Crystal record: Er4Gd2Zn2Si7 (C2/m)

The starting structure is that of Er6Al2Ge7 (C2/m), with the Er on one of its sites replaced by Gd, Al replaced by Zn, and Ge replaced by Si.

Method
VASP relaxed the atoms and the lattice in PBE+U, with PBE PAW potentials (Si, Zn, Gd, Er_3), a 520 eV cutoff, Gaussian smearing of 0.1 eV, U = 6 eV on Gd f and 7×7×2 k-points along the computed cell's own vectors. The spins are collinear and spin–orbit coupling is left out, so no moment has an orbital part. An atom's moment is the part within a sphere round it, so the atoms' moments needn't add up to the cell's. In a test, a search of spin orders like the one below ended with antiparallel spins for three in four known antiferromagnets, and with parallel ones for seven in eight ferromagnets.

Computing times, on virtual CPUs of a shared Intel Xeon server
Method | k-points | Work | Runs | Total CPU time
PBE+U (VASP) | 7×7×2 | 1 cell of 15 atoms, relaxed | 3 | 4.7 h
A total includes any relaxation, mostly from another method's geometry, and further runs for band edges, spin states, other properties or references, whose cells and meshes can differ.

The 4f electrons of Er are frozen in the core, as in Er³⁺, so no computed moment includes theirs. By Hund's rules the free ion has 9 μB, from spin and orbit together, and a crystal's field can lower that. The PBE+U formation energy is against the pure elements, each relaxed by the same method, and has no fitted corrections. In a test on known compounds, such values lay typically 0.05 eV per atom from measured enthalpies, and over 0.18 in one case of ten. It doesn't show whether the crystal is stable against other compounds.

Structure
The crystal is monoclinic, C2/m (No. 12), with a = 10.419 Å, b = 4.020 Å, c = 14.388 Å, β = 92.8°. These and the sites are of the conventional cell, and the computed one has 15 atoms.

Element | Site | Position | Spin moment in PBE+U, without the 4f electrons of Er (μB)
Si | 4i | 0.6069, 0, 0.0979 | 0.00
Si | 4i | 0.7469, 0, 0.2369 | 0.00
Si | 4i | 0.0674, 0, 0.5740 | −0.02
Si | 2a | 0, 0, 0 | 0.00
Zn | 4i | 0.3454, 0, 0.3280 | 0.01
Gd | 4i | 0.3573, 0, 0.5706 | 7.01
Er | 4i | 0.3202, 0, 0.0944 | 0.02
Er | 4i | 0.0342, 0, 0.2327 | 0.02

Results
Net spin moment of the 15-atom cell, without the 4f electrons of Er: PBE+U gives 15.21 μB
Formation energy: PBE+U gives −0.624 eV/atom
Volume: PBE+U gives 20.06 Å³ per atom

In PBE+U the state given has parallel spins, and no gap or one of under 0.1 eV. Its spins started with sizes of 7 μB on Gd. The crystal was first relaxed from a start with parallel spins, and one other pattern of signs was then tried at that geometry. The first state is the one given. The other had antiparallel spins that cancel, and lay 49 meV per atom of Gd above it. An order that wasn't tried may lie lower. The relaxation kept the symmetry of the atoms and their starting spins. Any distortions of under 0.02 Å were then averaged out.